Relaxed structures: GaAl3Sb4

Films of GaAl3Sb4 with (11-20) faces were cut to different thicknesses. Each has the bulk's composition, and bare surfaces. Indices refer to the conventional cell of the ordered crystal (R3m). On the cubic axes of the simpler crystal in which Al and Ga aren't told apart, (11-20) is of the type {110}. The in-plane lattice was held at the bulk's, and all atoms relaxed.

GaAl3Sb4 (R3m), relaxed in PBE (VASP):
{"group": "R3m", "cell": {"a": 4.405, "c": 43.124}, "sites": [["Al", "3a", 0, 0, 0.0001], ["Al", "3a", 0, 0, 0.25], ["Al", "3a", 0, 0, 0.4998], ["Ga", "3a", 0, 0, 0.75], ["Sb", "3a", 0, 0, 0.0626], ["Sb", "3a", 0, 0, 0.3126], ["Sb", "3a", 0, 0, 0.5625], ["Sb", "3a", 0, 0, 0.8125]]}

The (11-20) surface of GaAl3Sb4 (R3m), 4.4 Å film, relaxed in PBE (VASP):
16
Lattice="14.5979 0 0 -1.3293 7.5133 0 0 0 15.2026" pbc="T T F"
Sb 9.85 0.249 6.212
Sb 5.866 2.133 6.211
Sb 1.882 4.011 6.219
Sb 12.499 5.857 6.207
Al 7.411 0.244 7.336
Ga 3.414 2.098 7.301
Al -0.561 3.964 7.338
Al 10.06 5.864 7.33
Al 0.104 0.207 7.865
Al 10.725 2.108 7.873
Al 6.746 4.001 7.867
Ga 2.75 5.854 7.902
Sb 2.547 0.254 8.984
Sb 13.164 2.1 8.996
Sb 9.185 4.005 8.99
Sb 5.201 5.889 8.992

The (11-20) surface of GaAl3Sb4 (R3m), 6.6 Å film, relaxed in PBE (VASP):
24
Lattice="14.5979 0 0 -1.3293 7.5133 0 0 0 17.4052" pbc="T T F"
Sb 9.971 0.502 6.241
Sb 5.988 2.37 6.242
Sb 2.005 4.267 6.242
Sb 12.619 6.138 6.236
Ga 3.416 2.099 6.944
Al 7.415 0.23 6.995
Al -0.559 3.991 6.977
Al 10.063 5.873 6.988
Sb 2.534 0.254 8.703
Al 10.486 1.583 8.703
Sb 13.169 2.115 8.703
Al 6.503 3.452 8.703
Sb 9.185 3.99 8.703
Ga 2.5 5.366 8.703
Sb 5.198 5.861 8.703
Al 13.127 7.21 8.703
Al 7.415 0.23 10.41
Al -0.559 3.991 10.428
Al 10.063 5.873 10.417
Ga 3.416 2.099 10.461
Sb 9.971 0.502 11.164
Sb 5.988 2.37 11.163
Sb 2.005 4.267 11.163
Sb 12.619 6.138 11.169

The (11-20) surface of GaAl3Sb4 (R3m), 8.8 Å film, relaxed in PBE (VASP):
32
Lattice="14.5979 0 0 -1.3293 7.5133 0 0 0 19.6078" pbc="T T F"
Sb 9.97 0.501 6.205
Sb 5.984 2.371 6.202
Sb 2.009 4.266 6.22
Sb 12.619 6.133 6.197
Ga 3.448 2.159 7.044
Al 7.445 0.304 7.092
Al -0.525 4.059 7.081
Al 10.097 5.942 7.085
Al 10.534 1.699 8.565
Al 6.551 3.574 8.562
Ga 2.569 5.483 8.578
Al 13.184 7.33 8.559
Sb 2.574 0.326 8.775
Sb 13.199 2.189 8.779
Sb 9.216 4.069 8.775
Sb 5.238 5.944 8.781
Sb 9.881 0.312 10.833
Sb 5.902 2.188 10.826
Sb 1.91 4.082 10.833
Sb 12.535 5.946 10.829
Ga 3.234 1.726 11.03
Al 13.849 3.574 11.049
Al 9.869 5.456 11.043
Al 5.886 7.33 11.046
Al 0.14 0.302 12.527
Al 10.761 2.185 12.523
Al 6.78 4.061 12.515
Ga 2.783 5.916 12.564
Sb 2.674 0.51 13.388
Sb 13.284 2.376 13.411
Sb 9.305 4.258 13.403
Sb 5.319 6.127 13.406

The (11-20) surface of GaAl3Sb4 (R3m), 11.0 Å film, relaxed in PBE (VASP):
40
Lattice="14.5979 0 0 -1.3293 7.5133 0 0 0 21.8104" pbc="T T F"
Sb 9.992 0.545 6.237
Sb 6.006 2.418 6.236
Sb 2.034 4.311 6.25
Sb 12.645 6.182 6.232
Ga 3.462 2.186 7.021
Al 7.457 0.329 7.065
Al -0.509 4.086 7.053
Al 10.111 5.968 7.061
Al 10.543 1.718 8.618
Al 6.556 3.595 8.618
Ga 2.573 5.495 8.634
Al 13.195 7.35 8.617
Sb 2.584 0.337 8.722
Sb 13.205 2.201 8.712
Sb 9.22 4.08 8.711
Sb 5.237 5.957 8.716
Sb 9.911 0.378 10.905
Ga 3.269 1.78 10.905
Sb 5.932 2.255 10.905
Al 13.876 3.639 10.905
Sb 1.941 4.138 10.905
Al 9.893 5.517 10.905
Sb 12.562 6.011 10.905
Al 5.914 7.395 10.905
Sb 2.584 0.337 13.089
Sb 13.205 2.201 13.099
Sb 9.22 4.08 13.099
Sb 5.237 5.957 13.095
Al 10.543 1.718 13.193
Al 6.556 3.595 13.193
Ga 2.573 5.495 13.176
Al 13.195 7.35 13.193
Al 7.457 0.329 14.745
Al 10.111 5.968 14.749
Ga 3.462 2.186 14.79
Al -0.509 4.086 14.757
Sb 9.992 0.545 15.573
Sb 6.006 2.418 15.575
Sb 2.034 4.311 15.561
Sb 12.645 6.182 15.578
